Magnetic moments of Ni3Cd2Si3As6 (I-43m)

The starting structure is that of Ag3Sn2Si3P6 (I-43m), with Ag replaced by Ni, P replaced by As, and Sn replaced by Cd.

VASP relaxed the atoms and the lattice in PBE, with PBE PAW potentials (Si, Ni_pv, As, Cd), a 520 eV cutoff, Gaussian smearing of 0.1 eV and 4×4×4 k-points along the computed cell's own vectors. The spins are collinear and spin–orbit coupling is left out, so no moment has an orbital part. An atom's moment is the part within a sphere round it, so the atoms' moments needn't add up to the cell's.

Computing times, on virtual CPUs of a shared server
Method | k-points | Work | Runs | Total CPU time
PBE (VASP) | 4×4×4 | 1 cell of 28 atoms, relaxed | 4 | 4.2 h
A total includes any relaxation, mostly from another method's geometry, and further runs for band edges, spin states, other properties or references, whose cells and meshes can differ.

The PBE formation energy is against the pure elements, each relaxed by the same method, and has no fitted corrections. In a test on known compounds, such values lay typically 0.05 eV per atom from measured enthalpies, and over 0.18 in one case of ten.

The crystal is cubic (I-43m). Its 28-atom cell in POSCAR format:
Ni3Cd2Si3As6
1.0
-5.0904 5.0904 5.0904
5.0904 -5.0904 5.0904
5.0904 5.0904 -5.0904
Si Ni As Cd
6 6 12 4
Direct
0.25 0.75 0.5
0.75 0.5 0.25
0.75 0.25 0.5
0.5 0.25 0.75
0.5 0.75 0.25
0.25 0.5 0.75
0.1802 0 0.1802
0 0.8198 0.8198
0 0.1802 0.1802
0.8198 0.8198 0
0.8198 0 0.8198
0.1802 0.1802 0
0 0.4599 0.2265
0.4599 0 0.2265
0.5401 0.7666 0.5401
0.2265 0.4599 0
0.7666 0.5401 0.5401
0.2334 0.7735 0.7735
0.7735 0.2334 0.7735
0.2265 0 0.4599
0.5401 0.5401 0.7666
0 0.2265 0.4599
0.7735 0.7735 0.2334
0.4599 0.2265 0
0 0 0.6264
0.6264 0 0
0 0.6264 0
0.3736 0.3736 0.3736

Spin moments in μB, in the same order of atoms:
PBE: 0.00 0.00 0.00 0.00 0.00 0.00 0.00 0.00 0.00 0.00 0.00 0.00 0.00 0.00 0.00 0.00 0.00 0.00 0.00 0.00 0.00 0.00 0.00 0.00 0.00 0.00 0.00 0.00

Net spin moment of the 28-atom cell: PBE gives 0.00 μB
Formation energy: PBE gives 0.023 eV/atom
Volume: PBE gives 18.84 Å³ per atom

In PBE the state given has no atom with a moment of 0.1 μB or more, and no gap or one of under 0.1 eV. Its spins started with sizes of 1.5 μB on Ni. The crystal was first relaxed from a start with parallel spins, and two other patterns of signs were then tried at that geometry. Both ended with much the same moments as the first. An order that wasn't tried may lie lower. The relaxation kept the symmetry of the atoms and their starting spins. Any distortions of under 0.02 Å were then averaged out.

As the formation energy is positive, the crystal is unstable against its elements in this method.